Relaxed structures: SnSe

Biaxial strain was applied to SnSe in the (001) plane. Positive strain is tensile. The atoms and the rest of the lattice relaxed, so that the only stress is the imposed one.

SnSe (I4/m), -1.6% biaxial strain in the (001) plane, relaxed in HSE06 (VASP):
{"group": "I4/m", "cell": {"a": 11.672, "c": 3.944}, "sites": [["Se", "8h", 0.1362, 0.6606, 0], ["Sn", "8h", 0.1095, 0.2136, 0]]}

SnSe (I4/m), -1.6% biaxial strain in the (001) plane, relaxed in PBEsol (VASP):
{"group": "I4/m", "cell": {"a": 11.213, "c": 3.933}, "sites": [["Se", "8h", 0.1327, 0.6537, 0], ["Sn", "8h", 0.1053, 0.208, 0]]}

SnSe (I4/m), -1.6% biaxial strain in the (001) plane, relaxed in r2SCAN (VASP):
{"group": "I4/m", "cell": {"a": 11.617, "c": 3.944}, "sites": [["Se", "8h", 0.1353, 0.6591, 0], ["Sn", "8h", 0.1085, 0.213, 0]]}

SnSe (I4/m), -0.8% biaxial strain in the (001) plane, relaxed in HSE06 (VASP):
{"group": "I4/m", "cell": {"a": 11.767, "c": 3.934}, "sites": [["Se", "8h", 0.1363, 0.662, 0], ["Sn", "8h", 0.1103, 0.2147, 0]]}

SnSe (I4/m), -0.8% biaxial strain in the (001) plane, relaxed in PBEsol (VASP):
{"group": "I4/m", "cell": {"a": 11.304, "c": 3.916}, "sites": [["Se", "8h", 0.1325, 0.6554, 0], ["Sn", "8h", 0.1059, 0.2093, 0]]}

SnSe (I4/m), -0.8% biaxial strain in the (001) plane, relaxed in r2SCAN (VASP):
{"group": "I4/m", "cell": {"a": 11.712, "c": 3.933}, "sites": [["Se", "8h", 0.1353, 0.6605, 0], ["Sn", "8h", 0.1093, 0.2141, 0]]}

SnSe (I4/m), +0.8% biaxial strain in the (001) plane, relaxed in HSE06 (VASP):
{"group": "I4/m", "cell": {"a": 11.957, "c": 3.917}, "sites": [["Se", "8h", 0.1365, 0.6646, 0], ["Sn", "8h", 0.1122, 0.2167, 0]]}

SnSe (I4/m), +0.8% biaxial strain in the (001) plane, relaxed in PBEsol (VASP):
{"group": "I4/m", "cell": {"a": 11.487, "c": 3.887}, "sites": [["Se", "8h", 0.1321, 0.6587, 0], ["Sn", "8h", 0.1069, 0.2121, 0]]}

SnSe (I4/m), +0.8% biaxial strain in the (001) plane, relaxed in r2SCAN (VASP):
{"group": "I4/m", "cell": {"a": 11.901, "c": 3.913}, "sites": [["Se", "8h", 0.1353, 0.6631, 0], ["Sn", "8h", 0.111, 0.2162, 0]]}

SnSe (I4/m), +1.6% biaxial strain in the (001) plane, relaxed in HSE06 (VASP):
{"group": "I4/m", "cell": {"a": 12.052, "c": 3.91}, "sites": [["Se", "8h", 0.1366, 0.6659, 0], ["Sn", "8h", 0.1131, 0.2178, 0]]}

SnSe (I4/m), +1.6% biaxial strain in the (001) plane, relaxed in PBEsol (VASP):
{"group": "I4/m", "cell": {"a": 11.578, "c": 3.876}, "sites": [["Se", "8h", 0.132, 0.6603, 0], ["Sn", "8h", 0.1075, 0.2135, 0]]}

SnSe (I4/m), +1.6% biaxial strain in the (001) plane, relaxed in r2SCAN (VASP):
{"group": "I4/m", "cell": {"a": 11.995, "c": 3.906}, "sites": [["Se", "8h", 0.1356, 0.6642, 0], ["Sn", "8h", 0.1121, 0.217, 0]]}

SnSe (I4/m), +1.6% biaxial strain in the (001) plane, other dimensions held, relaxed in HSE06 (VASP):
{"group": "I4/m", "cell": {"a": 12.052, "c": 3.923}, "sites": [["Se", "8h", 0.1369, 0.6658, 0], ["Sn", "8h", 0.1131, 0.2178, 0]]}

SnSe (I4/m), +1.6% biaxial strain in the (001) plane, other dimensions held, relaxed in PBEsol (VASP):
{"group": "I4/m", "cell": {"a": 11.578, "c": 3.901}, "sites": [["Se", "8h", 0.1324, 0.6601, 0], ["Sn", "8h", 0.1075, 0.2138, 0]]}

SnSe (I4/m), +1.6% biaxial strain in the (001) plane, other dimensions held, relaxed in r2SCAN (VASP):
{"group": "I4/m", "cell": {"a": 11.995, "c": 3.922}, "sites": [["Se", "8h", 0.1359, 0.6641, 0], ["Sn", "8h", 0.1122, 0.217, 0]]}
